Relaxed structures: CsBiMo2O8

In CsBiMo2O8, a fraction x of the Mo atoms was replaced by Re. Every composition used one cell of 12 atoms with 2 of these sites, and the atoms and the lattice relaxed.

CsBiMo2O8 (P-3m1), relaxed in LDA (SIESTA):
{"group": "P-3m1", "cell": {"a": 5.936, "c": 7.882}, "sites": [["Bi", "1b", 0, 0, 0.5], ["Cs", "1a", 0, 0, 0], ["Mo", "2d", "1/3", "2/3", 0.7646], ["O", "2d", "1/3", "2/3", 0.9841], ["O", "6i", 0.1693, 0.3385, 0.6921]]}

CsBiRe2O8 (P-3m1), unstable to distortion according to a learned potential, relaxed in PBEsol (VASP):
{"group": "P-3m1", "cell": {"a": 5.905, "c": 8.651}, "sites": [["Bi", "1b", 0, 0, 0.5], ["Cs", "1a", 0, 0, 0], ["O", "2d", "1/3", "2/3", 0.9642], ["O", "6i", 0.169, 0.3381, 0.6908], ["Re", "2d", "1/3", "2/3", 0.7621]]}

CsBiRe2O8 (P-3m1), unstable to distortion according to a learned potential, relaxed in LDA (SIESTA):
{"group": "P-3m1", "cell": {"a": 5.67, "c": 8.523}, "sites": [["Bi", "1b", 0, 0, 0.5], ["Cs", "1a", 0, 0, 0], ["O", "2d", "1/3", "2/3", 0.9876], ["O", "6i", 0.1659, 0.3319, 0.7107], ["Re", "2d", "1/3", "2/3", 0.7837]]}
